Relaxed structures: MgTl2CoF6

In MgTl2CoF6, one Tl atom in 6 was replaced by Hg or Pb. All runs used one cell of 30 atoms, in which the atoms and the lattice relaxed.

MgTl2CoF6 (Fm-3m), spin-polarized, relaxed in PBEsol:
{"group": "Fm-3m", "cell": {"a": 8.177}, "sites": [["Co", "4b", 0, 0, 0.5], ["F", "24e", 0, 0, 0.2482], ["Mg", "4a", 0, 0, 0], ["Tl", "8c", 0.25, 0.25, 0.25]]}

Hg substituting for Tl in MgTl2CoF6 (Fm-3m), 1 in 6, spin-polarized, relaxed in PBEsol:
{"group": "I-4m2", "cell": {"a": 5.776, "c": 24.472}, "sites": [["Co", "2b", 0, 0, 0.5], ["Co", "4e", 0, 0, 0.1671], ["F", "4e", 0, 0, 0.0833], ["F", "4e", 0, 0, 0.2493], ["F", "4e", 0, 0, 0.4171], ["F", "8g", 0.2494, 0.2494, 0], ["F", "16j", 0.2452, 0.2531, 0.3351], ["Hg", "2d", 0, 0.5, 0.75], ["Mg", "2a", 0, 0, 0], ["Mg", "4e", 0, 0, 0.3323], ["Tl", "2c", 0, 0.5, 0.25], ["Tl", "4f", 0, 0.5, 0.0836], ["Tl", "4f", 0, 0.5, 0.5848]]}

Pb substituting for Tl in MgTl2CoF6 (Fm-3m), 1 in 6, spin-polarized, relaxed in PBEsol:
{"group": "I-4m2", "cell": {"a": 5.805, "c": 24.385}, "sites": [["Co", "2b", 0, 0, 0.5], ["Co", "4e", 0, 0, 0.1663], ["F", "4e", 0, 0, 0.0827], ["F", "4e", 0, 0, 0.2502], ["F", "4e", 0, 0, 0.4132], ["F", "8g", 0.2448, 0.2448, 0], ["F", "16j", 0.2311, 0.2575, 0.6733], ["Mg", "2a", 0, 0, 0], ["Mg", "4e", 0, 0, 0.3324], ["Pb", "2d", 0, 0.5, 0.75], ["Tl", "2c", 0, 0.5, 0.25], ["Tl", "4f", 0, 0.5, 0.0818], ["Tl", "4f", 0, 0.5, 0.5825]]}

Pb substituting for Tl in MgTl2CoF6 (Fm-3m), 1 in 6, spin-polarized, relaxed in r2SCAN:
{"group": "I-4m2", "cell": {"a": 5.809, "c": 24.577}, "sites": [["Co", "2b", 0, 0, 0.5], ["Co", "4e", 0, 0, 0.1662], ["F", "4e", 0, 0, 0.0822], ["F", "4e", 0, 0, 0.2505], ["F", "4e", 0, 0, 0.4115], ["F", "8g", 0.2445, 0.2445, 0], ["F", "16j", 0.231, 0.2565, 0.6734], ["Mg", "2a", 0, 0, 0], ["Mg", "4e", 0, 0, 0.332], ["Pb", "2d", 0, 0.5, 0.75], ["Tl", "2c", 0, 0.5, 0.25], ["Tl", "4f", 0, 0.5, 0.0823], ["Tl", "4f", 0, 0.5, 0.5827]]}
